Y4SbBi3 (P2/c)

The starting structure is a calculated one from the Alexandria database (agm006012074).

Method
r2SCAN: meta-GGA DFT (our DFT code), gave the structure
PBEsol: plane-wave DFT (our DFT code), relaxed for itself
MACE-MPA-0: machine-learned potential, relaxed for itself
HSE06: hybrid DFT (our DFT code), relaxed for itself

Computing times, on virtual CPUs of a shared AMD EPYC server
Method | k-points | One run
r2SCAN (our DFT code) | 4×4×4 | 90 s on 2 CPUs
r2SCAN (VASP) | 4×4×4 | not given
PBEsol (our DFT code) | 4×4×4 | 1.9 min on 1 CPU
MS2 (VASP) | 4×4×4 | not given
MN15-L (VASP) | 4×4×4 | not given
HSE12s (our DFT code) | 4×4×4 | 90 s on 8 CPUs
HSE06 (our DFT code) | 4×4×4 | 86 s on 8 CPUs
MACE-MPA-0 | n/a | under 1 s on 1 CPU
One run is the wall time to compute the 16-atom cell from scratch, at fixed geometry with those k-points, plus any analysis of its bands, orbitals and charges, which differs between methods.

HSE06 tends to make a metal's bands too wide and its moments too large, so a GGA is often nearer to measurement. The density of states is a broadened average over interpolated bands, and can be 20% or more from the value at the Fermi level itself.

Properties
Formation energy (eV/atom): r2SCAN gives −1.213, PBEsol gives −1.024, MACE-MPA-0 gives −0.973, HSE06 gives −1.217
Bulk modulus (GPa): PBEsol gives 61, MACE-MPA-0 gives 53, HSE06 gives 60
Density of states within 0.4 eV of E_F (states/eV per atom): r2SCAN gives 0.11, PBEsol gives 0.16, HSE06 gives 0.10
Shear modulus (GPa): PBEsol gives 34, MACE-MPA-0 gives 31, HSE06 gives 36

With 6×5×6 k-points in place of 4×4×4, r2SCAN gives a density of states within 0.4 eV of E_F of 0.13 states/eV per atom.

Stability
At 0 K, PBEsol finds no imaginary vibration at the zone centre.

Structure
data_Y4SbBi3
_symmetry_space_group_name_H-M 'P2/c'
_symmetry_Int_Tables_number 13
_cell_length_a 7.708
_cell_length_b 8.903
_cell_length_c 7.708
_cell_angle_alpha 90
_cell_angle_beta 109.44
_cell_angle_gamma 90
loop_
_atom_site_label
_atom_site_fract_x
_atom_site_fract_y
_atom_site_fract_z
Y1 0.2513 0.1272 0.0022
Y2 0.7461 0.3772 0.0005
Sb1 0.5 0.3752 0.25
Bi1 0 0.1251 0.25
Bi2 0 0.6248 0.25
Bi3 0.5 0.1252 0.75